Computed properties of Hf2ZrSnSi4O16 (P-4m2)

Hf2ZrSnSi4O16 was built from HfSnSi2O8 (I-4m2; itself made from HfSiO4 by substitution) by replacing 50% of the Sn by Zr in an ordered pattern.

How was it computed?
The geometry is from PBEsol (VASP, 520 eV cutoff) under symmetry constraints. Single-point runs followed with the hybrid PBE0 (VASP). Values from the machine-learned potential SevenNet-0 follow a separate relaxation.

Computing times, on virtual CPUs of a shared server
Method | k-points | One run
PBEsol (VASP) | 4×3×3 | 3.7 min on 2 CPUs
r2SCAN (VASP) | 4×3×3 | 4.2 min on 6 CPUs
PBE0 (VASP) | 2×2×2 | 5.8 min on 16 CPUs
SevenNet-0 | n/a | 1.2 s on 1 CPU
One run is the wall time to compute the 24-atom cell from scratch, at fixed geometry with those k-points, plus any analysis of its bands, orbitals and charges, which differs between methods.

Where are the atoms?
The crystal is tetragonal (P-4m2). Its primitive cell in extended XYZ format, in Å:
24
Lattice="5.9946 0 0 0 0 6.5652 0 -6.5652 0" pbc="T T T"
O 4.916 -3.283 2.056
O 1.91 0 5.345
O 3.375 -5.36 3.283
O 0.414 -2.074 0
O 3.375 -1.205 3.283
O 0.414 -4.491 0
O 1.91 0 1.22
O 4.916 -3.283 4.509
O 4.084 -1.22 0
O 1.079 -4.509 3.283
O 5.581 0 4.491
O 2.62 -3.283 1.205
O 5.581 0 2.074
O 2.62 -3.283 5.36
O 1.079 -2.056 3.283
O 4.084 -5.345 0
Si 4.487 0 3.283
Si 1.508 -3.283 0
Si 2.997 0 0
Si 0 -3.283 3.283
Zr 0 0 0
Sn 2.997 -3.283 3.283
Hf 4.511 -3.283 0
Hf 1.484 0 3.283

What does the calculation predict?
Method | Band gap (eV) | Formation energy (eV/atom) | Volume per atom (Å³) | Bulk modulus (GPa)
PBEsol | 3.26 | −3.027 | 10.77 | 222
PBE0 | 5.81 | n/a | n/a | n/a
SevenNet-0 | n/a | −2.919 | 11.10 | 205

In PBEsol the gap is direct in this ordered cell; the valence edge is mainly O p; the conduction edge is mainly Sn s and O p.

What is known of its stability?
At 0 K, PBEsol finds no imaginary vibration at the zone centre.